Relaxed structures: SrZn2AsSb

Films of SrZn2AsSb with (11-20) faces were cut to different thicknesses. Each has the bulk's composition, and bare surfaces. The in-plane lattice was held at the bulk's, and all atoms relaxed.

The (11-20) surface of SrZn2AsSb (P3m1), 4.3 Å film, relaxed in PBEsol (VASP):
10
Lattice="7.4192 0 0 0 7.5089 0 0 0 15.1641" pbc="T T F"
Sb 1.977 6.313 6.128
As 5.426 1.235 6.529
Sr 7.37 3.661 6.689
Zn 4.564 6.484 6.927
Zn 2.92 1.08 7.065
Zn 2.92 4.834 8.1
Zn 4.564 2.73 8.237
Sr 7.37 7.415 8.475
As 5.426 4.989 8.635
Sb 1.977 2.558 9.037

The (11-20) surface of SrZn2AsSb (P3m1), 6.5 Å film, relaxed in PBEsol (VASP):
15
Lattice="7.4192 0 0 0 7.5089 0 0 0 17.3283" pbc="T T F"
Sb 2.069 6.214 6.196
As 5.386 1.219 6.479
Sr 7.227 3.707 6.466
Zn 2.96 1.1 6.815
Zn 4.565 6.456 6.994
Zn 4.891 2.338 8.664
Sb 1.945 2.697 8.664
As 5.512 4.882 8.664
Zn 2.615 5.267 8.664
Sr 7.395 7.497 8.664
Zn 4.565 6.456 10.335
Zn 2.96 1.1 10.513
As 5.386 1.219 10.849
Sr 7.227 3.707 10.862
Sb 2.069 6.214 11.132

The (11-20) surface of SrZn2AsSb (P3m1), 8.7 Å film, relaxed in PBEsol (VASP):
20
Lattice="7.4192 0 0 0 7.5089 0 0 0 19.4924" pbc="T T F"
Sb 2.082 6.183 6.141
As 5.341 1.263 6.526
Sr 7.246 3.724 6.567
Zn 2.917 1.067 6.81
Zn 4.56 6.467 6.996
Zn 2.769 5.113 8.53
Sr 7.365 7.491 8.482
Zn 4.796 2.449 8.67
Sb 1.97 2.596 8.695
As 5.469 4.946 8.71
As 5.469 1.191 10.783
Zn 4.796 6.203 10.822
Sb 1.97 6.351 10.798
Zn 2.769 1.359 10.962
Sr 7.365 3.736 11.01
Zn 4.56 2.713 12.496
Zn 2.917 4.821 12.682
Sr 7.246 7.478 12.925
As 5.341 5.017 12.967
Sb 2.082 2.429 13.351
